Relaxed structures from a DFT study of InGaZnO4 (R3m) with S on 6.25% of the O sites (3.1×10²¹ cm⁻³); crystal with Ga and Zn in separate layers, periodic array of neutral dopants, site beside 1 Ga and 3 Zn, at the undoped r2SCAN lattice

They can include metastable forms, forms that only their symmetry keeps from distorting, and reference structures, such as a clean host or a free molecule. Many lattices were held, and may come from another functional.

A doped cell at another concentration (9 Ga, 9 In, 35 O, 1 S and 9 Zn atoms), relaxed in r2SCAN on the undoped crystal's lattice:
63
Lattice="-4.966 8.6013 0 9.932 0 0 4.966 -0.9557 -8.5883" pbc="T T T"
Zn 9.932 1.903 -8.576
Zn 4.966 4.79 -8.184
O 4.966 0.97 -8.063
O 8.262 0.953 -8.045
O 11.602 0.953 -8.045
O 3.24 3.788 -7.956
O 6.692 3.788 -7.956
O 9.932 3.845 -8.046
O 1.662 6.677 -8.042
O 8.27 6.677 -8.042
O 4.966 6.767 -7.95
Ga 4.966 0.961 -6.097
Ga 8.275 0.953 -6.068
Ga 11.589 0.953 -6.068
O 3.311 1.887 -6.062
O 6.621 1.887 -6.062
O 9.932 1.901 -6.138
Ga 9.932 3.814 -6.092
O 4.966 4.782 -6.102
Ga 1.66 6.697 -6.084
Ga 8.271 6.697 -6.084
O 0 7.656 -6.092
O 3.3 7.659 -6.066
O 6.632 7.659 -6.066
Ga 3.282 3.791 -6.033
Ga 6.65 3.791 -6.033
O 1.648 4.784 -6.008
O 8.284 4.784 -6.008
Ga 4.966 6.74 -6.008
O 0 3.768 -4.152
O 1.642 0.962 -4.113
O 4.966 1.001 -4.13
O 8.29 0.962 -4.113
O 3.37 3.798 -4.118
O 6.562 3.798 -4.118
O -1.673 6.717 -4.145
O 1.673 6.717 -4.145
O 4.966 6.683 -4.097
In 1.719 4.739 -3.186
In 8.212 4.739 -3.186
In 0 7.731 -3.151
In 3.309 1.903 -3.022
In 6.623 1.903 -3.022
In 9.932 1.907 -3.022
In 4.966 4.779 -2.984
In 3.308 7.654 -3.038
In 6.624 7.654 -3.038
O 3.302 0.02 -1.99
O 6.63 0.02 -1.99
O 9.932 -0.008 -1.973
O 1.676 2.859 -2.005
O 4.966 2.861 -1.961
O 8.256 2.859 -2.005
O 3.321 5.732 -2.004
O 6.611 5.732 -2.004
S 0 5.723 -1.763
Zn 3.32 0.002 -0.026
Zn 6.612 0.002 -0.026
Zn 9.932 -0.001 -0.01
Zn 1.663 2.877 -0.046
Zn 8.269 2.877 -0.046
Zn 3.299 5.731 -0.048
Zn 6.633 5.731 -0.048

A doped cell at another concentration (9 Ga, 9 In, 35 O, 1 S and 9 Zn atoms), relaxed in r2SCAN on the undoped crystal's lattice:
63
Lattice="-4.966 8.6013 0 9.932 0 0 4.966 -0.9557 -8.5883" pbc="T T T"
Zn 3.313 1.902 -8.583
S 8.279 6.704 -8.239
O 3.313 3.835 -8.056
O 5.008 0.991 -8.027
O 8.28 0.96 -8.034
O 11.551 0.99 -8.027
O 6.603 3.783 -8.025
O 9.956 3.782 -8.025
O 1.702 6.698 -8.022
O 4.924 6.698 -8.022
O 3.313 1.907 -6.15
Ga 4.972 0.96 -6.059
Ga 8.279 0.956 -6.054
Ga 11.586 0.959 -6.06
Ga 3.313 3.821 -6.089
Ga 6.629 3.822 -6.055
Ga 9.928 3.822 -6.055
O 1.65 4.784 -6.092
O 4.977 4.784 -6.092
Ga 1.664 6.698 -6.052
Ga 4.962 6.699 -6.051
O 3.312 7.657 -6.068
O 6.633 1.913 -6.043
O 9.926 1.914 -6.042
O 8.279 4.753 -6.02
Ga 8.279 6.685 -5.96
O 0.025 7.658 -5.977
O 6.601 7.657 -5.977
O 3.313 3.8 -4.151
O 8.28 0.946 -4.103
O 1.689 0.988 -4.122
O 4.938 0.989 -4.122
O -0.003 3.838 -4.099
O 6.631 3.838 -4.1
O -1.653 6.664 -4.064
O 1.68 6.683 -4.102
O 4.946 6.683 -4.101
In 6.621 1.928 -3.088
In 9.939 1.927 -3.088
In 1.655 4.77 -3.079
In 4.972 4.77 -3.08
In 0.001 7.651 -3.088
In 6.626 7.651 -3.086
In 3.313 1.92 -3.034
In 8.28 4.769 -2.973
In 3.313 7.644 -3.009
O 6.569 0.037 -2.061
O 9.99 0.037 -2.06
O 3.314 0 -1.992
O 8.28 2.848 -1.969
O 1.659 2.873 -1.989
O 4.969 2.873 -1.99
O 0.02 5.748 -1.977
O 3.314 5.665 -2.047
O 6.608 5.747 -1.977
Zn 0.24 0.135 -0.128
Zn 6.388 0.134 -0.128
Zn 3.314 5.476 -0.11
Zn 3.314 0.012 -0.033
Zn 1.672 2.868 -0.032
Zn 4.955 2.866 -0.034
Zn 0.012 5.744 -0.012
Zn 6.614 5.744 -0.012

A doped cell (Ga4In4Zn4SO15), relaxed in r2SCAN on the undoped crystal's lattice:
{"group": "R3m", "cell": {"a": 6.621, "c": 25.765}, "sites": [["Ga", "3a", 0, 0, 0.0647], ["Ga", "9b", 0.0001, 0.5, 0.0682], ["In", "3a", 0, 0, 0.2821], ["In", "9b", 0.0029, 0.5015, 0.2876], ["O", "3a", 0, 0, 0.4047], ["O", "3a", 0, 0, 0.5774], ["O", "3a", 0, 0, 0.9925], ["O", "9b", 0.0055, 0.5028, 0.3984], ["O", "9b", 0.0083, 0.5042, 0.9924], ["O", "9b", 0.0114, 0.5057, 0.5798], ["O", "9b", 0.167, 0.3339, 0.478], ["S", "3a", 0, 0, 0.1521], ["Zn", "3a", 0, 0, 0.5007], ["Zn", "9b", 0.0386, 0.5193, 0.5054]]}

A doped cell (Ga4In4Zn4SO15), relaxed in r2SCAN on the undoped crystal's lattice:
{"group": "R3m", "cell": {"a": 6.621, "c": 25.765}, "sites": [["Ga", "3a", 0, 0, 0.572], ["Ga", "9b", 0.1693, 0.3386, 0.901], ["In", "3a", 0, 0, 0.7823], ["In", "9b", 0.172, 0.344, 0.1227], ["O", "3a", 0, 0, 0.4953], ["O", "3a", 0, 0, 0.6473], ["O", "3a", 0, 0, 0.9047], ["O", "9b", 0.004, 0.502, 0.0783], ["O", "9b", 0.0073, 0.5036, 0.4939], ["O", "9b", 0.1688, 0.3376, 0.2335], ["O", "9b", 0.1739, 0.3477, 0.9756], ["S", "3a", 0, 0, 0.0679], ["Zn", "3a", 0, 0, 0.9843], ["Zn", "9b", 0.0042, 0.5021, 0.0026]]}
